Trigonal Eu3Si6N4O9 from first principles

The starting structure is Materials Project mp-1213517.

VASP relaxed the atoms and the lattice in PBE+U, with PBE PAW potentials (N, O, Si, Eu), a 520 eV cutoff, Gaussian smearing of 0.05 eV, U = 6 eV on Eu f and 4×4×4 k-points along the computed cell's own vectors. The spins are collinear and spin–orbit coupling is left out, so no moment has an orbital part. An atom's moment is the part within a sphere round it, so the atoms' moments needn't add up to the cell's. In a test, a search of spin orders like the one below ended with antiparallel spins for three in four known antiferromagnets, and with parallel ones for seven in eight ferromagnets.

Computing times, on virtual CPUs of a shared Intel Xeon server
Method | k-points | Work | Runs | Total CPU time
PBE+U (VASP) | 4×4×4 | 1 cell of 22 atoms, relaxed | 6 | 3 h
A total includes any relaxation, mostly from another method's geometry, and further runs for band edges, spin states, other properties or references, whose cells and meshes can differ.

The PBE+U formation energy is against the pure elements, each relaxed by the same method. It includes the fitted corrections of Wang et al. (2021) that the Materials Project uses: −0.361 eV for each N and −0.687 eV for each O. In a test on known compounds, such values lay typically 0.05 eV per atom from measured enthalpies, and over 0.18 in one case of ten. It doesn't show whether the crystal is stable against other compounds.

The crystal is trigonal, P3 (No. 143), with a = 7.167 Å, c = 6.692 Å. These and the sites are of the conventional cell, and the computed one has 22 atoms.

Element | Site | Position | Spin moment in PBE+U (μB)
N | 1a | 0, 0, 0.0229 | 0.00
N | 3d | 0.4222, 0.2943, 0.8991 | 0.00
O | 3d | 0.1202, 0.4154, 0.0044 | 0.00
O | 3d | 0.2967, 0.2980, 0.2947 | −0.02
O | 3d | 0.3769, 0.0029, 0.6088 | −0.02
Si | 3d | 0.4458, 0.0690, 0.8392 | 0.00
Si | 3d | 0.2195, 0.2575, 0.0633 | 0.00
Eu | 1a | 0, 0, 0.5221 | 6.74
Eu | 1b | 1/3, 2/3, 0.4181 | 6.74
Eu | 1c | 2/3, 1/3, 0.3740 | 6.74

Property | Method and value
Net spin moment of the 22-atom cell | PBE+U gives 21.00 μB
Formation energy | PBE+U gives −2.727 eV/atom
Volume | PBE+U gives 13.53 Å³ per atom

In PBE+U the state given has parallel spins, and a gap at the computed k-points. Its spins started with sizes of 7 μB on Eu. The crystal was first relaxed from a start with parallel spins, and two other patterns of signs were then tried at that geometry. The first state is the one given. The nearest other had antiparallel spins that don't cancel, with a net moment of 7.00 μB for this cell, and lay within 1 meV per atom of Eu of it, above or below. So small a difference leaves the true order open. The relaxation kept the symmetry of the atoms and their starting spins. Any distortions of under 0.02 Å were then averaged out.